Relaxed structures: Pt5S5Se3Te2

The amount of Bi in Pt5S5Se3Te2 was varied, by putting it in place of one Pt atom (next to 1 S, 3 Se and 2 Te) in cells of 30 and 15 atoms. In each cell the atoms and the lattice relaxed.

Bi substituting for Pt (next to 1 S, 3 Se and 2 Te) in Pt5S5Se3Te2 (Cm), 10% Bi, relaxed in PBE+D3(BJ) (VASP):
30
Lattice="0.0001 7.4332 -0.0001 2.8574 0.0002 -7.9793 -7.9839 -1.8584 -7.3677" pbc="T T T"
Te -4.153 0.007 -11.595
Te -4.134 3.709 -11.588
Pt -2.386 5.582 -10.957
Pt -2.375 1.85 -10.931
S -0.865 -0.007 -10.363
S -0.908 3.724 -10.389
S -6.643 5.574 -9.751
S -6.801 1.858 -9.412
Pt -5.235 0.005 -9.143
Pt -5.231 3.71 -9.145
Se -3.592 1.855 -8.715
Se -3.583 5.577 -8.739
Se 0.906 2.098 -8.528
Se 0.912 5.335 -8.532
Bi 2.673 0 -8.11
Pt 2.816 3.717 -7.9
S -1.515 -0.003 -6.634
Te -6.108 0.119 -6.598
Te -6.106 3.597 -6.603
S -1.525 3.721 -6.629
Pt -0.043 1.876 -6.179
Pt -0.038 5.559 -6.182
Se 1.589 3.717 -5.68
Se 1.515 0.002 -5.527
S -3.987 1.854 -5.003
S -4.009 5.579 -5.02
Pt -2.543 -0.006 -4.48
Pt -2.552 3.724 -4.481
S -1.079 1.859 -4.003
S -1.053 5.575 -3.999

Bi substituting for Pt (next to 1 S, 3 Se and 2 Te) in Pt5S5Se3Te2 (Cm), 20% Bi, relaxed in PBE+D3(BJ) (VASP):
15
Lattice="0 3.6874 0 -2.8494 0 7.9808 8.5245 -1.8437 7.5719" pbc="T T T"
Te 1.225 1.844 3.815
Pt 3.001 0 4.495
S 4.484 1.844 5.094
S -1.211 0 5.67
Pt 0.189 1.844 6.305
Se 1.828 0 6.74
Se 6.233 0 6.912
Bi 8.296 1.844 7.434
Te -0.77 1.844 8.847
S 3.914 1.844 8.866
Pt 5.395 0 9.313
Se 6.986 1.844 9.986
S 1.427 0 10.452
Pt 2.878 1.844 11.011
S 4.376 0 11.501
